Monoclinic SrPbBiTaO6 from first principles

This crystal was built from Pb2SbTaO6 (Amm2; itself made from PbZrO3 by substitution) by replacing Sb by Bi, then making a 1 + 1 superlattice of Pb and Sr (100) planes (on the ordered crystal's own axes).

We optimised the atoms and lattice with plane-wave PBEsol in GPAW, keeping the symmetry. We then ran the hybrid HSEsol (VASP) on the result. For comparison we relaxed it with the machine-learned potential MACE-MPA-0.

Computing times, on virtual CPUs of a shared server
Method | k-points | One run
PBEsol (GPAW) | 6×6×3 | 4.6 min on 2 CPUs
r2SCAN (VASP) | 6×6×3 | not given
HSEsol (VASP) | 3×3×2 | not given
MACE-MPA-0 | n/a | under 1 s on 1 CPU
One run is the wall time to compute the 10-atom cell from scratch, at fixed geometry with those k-points, plus any analysis of its bands, orbitals and charges, which differs between methods.

A machine-learned potential finds that this structure, once disturbed, distorts and gains at least 38 meV per atom. The HSEsol k-mesh misses a band edge, which was reached by a step of 0.08 eV along the PBEsol bands. Spin-orbit coupling is left out of the properties listed below, though the crystal holds Bi and Pb.

data_SrPbBiTaO6
_symmetry_space_group_name_H-M 'Cm'
_symmetry_Int_Tables_number 8
_cell_length_a 6.289
_cell_length_b 6.451
_cell_length_c 8.197
_cell_angle_alpha 90
_cell_angle_beta 96.88
_cell_angle_gamma 90
loop_
_atom_site_label
_atom_site_fract_x
_atom_site_fract_y
_atom_site_fract_z
O1 0.2205 0.2805 0.0384
O2 0.4423 0 0.2368
O3 0.1885 0.2033 0.4838
O4 0.3952 0 0.8005
Bi1 0.5 0 0.5048
Ta1 0.5282 0 0.0203
Sr1 0.0459 0 0.216
Pb1 0.0563 0 0.6772

At 0 K, MACE-MPA-0 finds it unstable against strain.

Band gap (eV): PBEsol gives 1.94, HSEsol gives 2.93
Formation energy (eV/atom): PBEsol gives −2.090, MACE-MPA-0 gives −2.244
Volume per atom (Å³): PBEsol gives 16.51, MACE-MPA-0 gives 17.57
Harmonic-mean electron mass (m_e): PBEsol gives 0.816

In PBEsol the gap is indirect; the valence edge is mainly O p.